Computed properties of MnCo2Ir2ZnGa2 (P4mm)

MnCo2Ir2ZnGa2 was modelled from FeIr4ZnGa2 (P4/mmm) by making a 1 + 1 superlattice of Ir and Co (001) planes, then replacing Fe by Mn.

How was it computed?
The geometry is from r2SCAN (our DFT code, 500 eV cutoff) under symmetry constraints. Values from the hybrid HSE06 (our DFT code) and PBEsol (our DFT code) follow a separate relaxation.

Computing times, on virtual CPUs of a shared AMD EPYC server
Method | k-points | One run
r2SCAN (our DFT code) | 9×9×6 | 3.7 min on 1 CPU
r2SCAN (VASP) | 9×9×6 | not given
PBEsol (our DFT code) | 9×9×6 | 2.2 min on 1 CPU
r2SCAN (our DFT code, second run) | 9×9×6 | 2.2 min on 1 CPU
HSE06 (our DFT code) | 7×7×5 | 2.6 min on 8 CPUs
HISS (our DFT code) | 7×7×5 | 3 min on 8 CPUs
PBEsol+DMFT (w2dynamics) | 10×10×8 | not given
One run is the wall time to compute the 8-atom cell from scratch, at fixed geometry with those k-points, plus any analysis of its bands, orbitals and charges, which differs between methods. DMFT's k-points and times are for primitive cells, which can have fewer atoms, and one run covers its bands and all the iterations of its loop.

r2SCAN tends to overstate a metal's moments. The formation energy's elemental references include antiferromagnetic fcc Mn. HSE06 tends to make a metal's bands too wide and its moments too large, so a GGA is often nearer to measurement. The density of states is a broadened average over interpolated bands, and can be 20% or more from the value at the Fermi level itself. Bulk MnCo2Ir2ZnGa2 was computed with parallel spins. At its relaxed geometry under PBEsol, one antiparallel start ends within 15 meV per magnetic atom, so the true order is left open. That test may not hold for r2SCAN, which finds much larger moments.

Where are the atoms?
data_MnCo2Ir2ZnGa2
_symmetry_space_group_name_H-M 'P4mm'
_symmetry_Int_Tables_number 99
_cell_length_a 4.168
_cell_length_b 4.168
_cell_length_c 5.855
_cell_angle_alpha 90
_cell_angle_beta 90
_cell_angle_gamma 90
loop_
_atom_site_label
_atom_site_fract_x
_atom_site_fract_y
_atom_site_fract_z
Mn1 0 0 0.0191
Zn1 0.5 0.5 0.4828
Ga1 0 0 0.4819
Ga2 0.5 0.5 0.0151
Co1 0 0.5 0.2508
Ir1 0 0.5 0.7496

What does the calculation predict?
Method | Formation energy (eV/atom) | Spin moment per atom (μB) | Volume per atom (Å³) | Density of states at E_F (states/eV per atom)
r2SCAN | −0.310 | 0.66 | 12.72 | 0.49
HSE06 | n/a | 0.83 | n/a | 0.29
PBEsol | −0.268 | 0.50 | 12.40 | 0.63

It has no band gap in r2SCAN, and the states at the Fermi level are mainly Co d and Ir d. It has none in HSE06 or HISS either. Dynamical mean-field theory (PBEsol+DMFT in w2dynamics; U = 7.3 eV and J = 0.88 eV on Co d; U = 6 eV and J = 0.76 eV on Mn d) describes the paramagnet at 600 K. Such results depend on U and J. The paramagnet is a metal whose carriers scatter off the localised d electrons of Mn, so no mass enhancement is given. It has unscreened d moments of up to 3.5 μB.

What is known of its stability?
At 0 K, the machine-learned potential MACE-MPA-0 finds no imaginary vibration in a supercell of 64 atoms.